Relaxed structures: GaBi

In GaBi, one Ga atom in 16 was replaced by Ge, Cd or In. All runs used one cell of 32 atoms, in which the atoms and the lattice relaxed.

Ge substituting for Ga in GaBi (F-43m), 1 in 16, relaxed in PBEsol (VASP):
{"group": "I-43m", "cell": {"a": 12.688}, "sites": [["Bi", "8c", 0.1266, 0.1266, 0.1266], ["Bi", "24g", 0.1239, 0.3744, 0.3744], ["Ga", "6b", 0, 0, 0.5], ["Ga", "24g", 0.0027, 0.2501, 0.7499], ["Ge", "2a", 0, 0, 0]]}

Cd substituting for Ga in GaBi (F-43m), 1 in 16, relaxed in PBEsol (VASP):
{"group": "I-43m", "cell": {"a": 12.682}, "sites": [["Bi", "8c", 0.1286, 0.1286, 0.1286], ["Bi", "24g", 0.1235, 0.1235, 0.6264], ["Cd", "2a", 0, 0, 0], ["Ga", "6b", 0, 0, 0.5], ["Ga", "24g", 0.0025, 0.2515, 0.2515]]}

In substituting for Ga in GaBi (F-43m), 1 in 16, relaxed in PBEsol (VASP):
{"group": "I-43m", "cell": {"a": 12.716}, "sites": [["Bi", "8c", 0.1307, 0.1307, 0.1307], ["Bi", "24g", 0.124, 0.124, 0.6253], ["Ga", "6b", 0, 0, 0.5], ["Ga", "24g", 0.0001, 0.2519, 0.2519], ["In", "2a", 0, 0, 0]]}
